Relaxed structures: LuTaO4

In LuTaO4, every Lu atom was replaced by Y or La. Each began in the structure of LuTaO4, and the atoms and the lattice relaxed within its symmetry.

LuTaO4 (C2/m), relaxed in r2SCAN:
{"group": "C2/m", "cell": {"a": 13.299, "b": 3.948, "c": 7.03, "beta": 106.71}, "sites": [["Lu", "4i", 0.1946, 0, 0.7878], ["O", "4i", 0.0505, 0, 0.8707], ["O", "4i", 0.1239, 0.5, 0.1905], ["O", "4i", 0.1327, 0, 0.4762], ["O", "4i", 0.243, 0, 0.1436], ["Ta", "4i", 0.0993, 0, 0.2056]]}

LuTaO4 (C2/m), relaxed in PBEsol:
{"group": "C2/m", "cell": {"a": 13.266, "b": 3.944, "c": 7.008, "beta": 106.67}, "sites": [["Lu", "4i", 0.1951, 0, 0.7879], ["O", "4i", 0.0509, 0, 0.8708], ["O", "4i", 0.1241, 0.5, 0.1903], ["O", "4i", 0.1328, 0, 0.4765], ["O", "4i", 0.2434, 0, 0.1429], ["Ta", "4i", 0.0995, 0, 0.2045]]}

LuTaO4 (C2/m), relaxed in r2SCAN+D3(BJ)-ATM:
{"group": "C2/m", "cell": {"a": 13.277, "b": 3.942, "c": 7.018, "beta": 106.65}, "sites": [["Lu", "4i", 0.1947, 0, 0.7877], ["O", "4i", 0.0507, 0, 0.8709], ["O", "4i", 0.1237, 0.5, 0.1905], ["O", "4i", 0.1324, 0, 0.4765], ["O", "4i", 0.2431, 0, 0.1437], ["Ta", "4i", 0.0992, 0, 0.2056]]}

YTaO4 (C2/m), relaxed in r2SCAN:
{"group": "C2/m", "cell": {"a": 13.493, "b": 3.967, "c": 7.122, "beta": 106.49}, "sites": [["O", "4i", 0.0495, 0, 0.8714], ["O", "4i", 0.1215, 0.5, 0.1869], ["O", "4i", 0.1324, 0, 0.4679], ["O", "4i", 0.2399, 0, 0.1411], ["Ta", "4i", 0.0981, 0, 0.2004], ["Y", "4i", 0.194, 0, 0.7829]]}

YTaO4 (C2/m), relaxed in r2SCAN+D3(BJ)-ATM:
{"group": "C2/m", "cell": {"a": 13.47, "b": 3.961, "c": 7.11, "beta": 106.43}, "sites": [["O", "4i", 0.0497, 0, 0.8716], ["O", "4i", 0.1213, 0.5, 0.1869], ["O", "4i", 0.1321, 0, 0.4681], ["O", "4i", 0.2399, 0, 0.1411], ["Ta", "4i", 0.0981, 0, 0.2004], ["Y", "4i", 0.194, 0, 0.7828]]}

LaTaO4 (C2/m), relaxed in r2SCAN:
{"group": "C2/m", "cell": {"a": 14.026, "b": 4.0, "c": 7.424, "beta": 105.71}, "sites": [["La", "4i", 0.1911, 0, 0.7657], ["O", "4i", 0.0474, 0, 0.8742], ["O", "4i", 0.1138, 0.5, 0.1738], ["O", "4i", 0.1321, 0, 0.4428], ["O", "4i", 0.2317, 0, 0.1337], ["Ta", "4i", 0.0947, 0, 0.185]]}

LaTaO4 (C2/m), relaxed in r2SCAN+D3(BJ)-ATM:
{"group": "C2/m", "cell": {"a": 13.998, "b": 3.993, "c": 7.409, "beta": 105.61}, "sites": [["La", "4i", 0.1911, 0, 0.7653], ["O", "4i", 0.0476, 0, 0.8742], ["O", "4i", 0.1135, 0.5, 0.1736], ["O", "4i", 0.1321, 0, 0.4429], ["O", "4i", 0.2317, 0, 0.1335], ["Ta", "4i", 0.0947, 0, 0.1848]]}

LaTaO4 (C2/m), held on the lattice of LuTaO4, relaxed in r2SCAN:
{"group": "C2/m", "cell": {"a": 13.299, "b": 3.948, "c": 7.03, "beta": 106.7}, "sites": [["La", "4i", 0.1865, 0, 0.761], ["O", "4i", 0.0525, 0, 0.887], ["O", "4i", 0.1001, 0, 0.4515], ["O", "4i", 0.1174, 0.5, 0.1935], ["O", "4i", 0.2368, 0, 0.1457], ["Ta", "4i", 0.0965, 0, 0.1916]]}

LaTaO4 (C2/m), held on the lattice of LuTaO4, relaxed in PBEsol:
{"group": "C2/m", "cell": {"a": 13.266, "b": 3.944, "c": 7.008, "beta": 106.67}, "sites": [["La", "4i", 0.1876, 0, 0.7623], ["O", "4i", 0.0526, 0, 0.8858], ["O", "4i", 0.1011, 0, 0.453], ["O", "4i", 0.1182, 0.5, 0.1938], ["O", "4i", 0.2372, 0, 0.1433], ["Ta", "4i", 0.0969, 0, 0.1913]]}

LaTaO4 (C2/m), held on the lattice of LuTaO4, relaxed in r2SCAN+D3(BJ)-ATM:
{"group": "C2/m", "cell": {"a": 13.277, "b": 3.942, "c": 7.018, "beta": 106.66}, "sites": [["La", "4i", 0.1864, 0, 0.7606], ["O", "4i", 0.0528, 0, 0.8875], ["O", "4i", 0.0987, 0, 0.4517], ["O", "4i", 0.1175, 0.5, 0.1947], ["O", "4i", 0.2369, 0, 0.1459], ["Ta", "4i", 0.0964, 0, 0.1921]]}
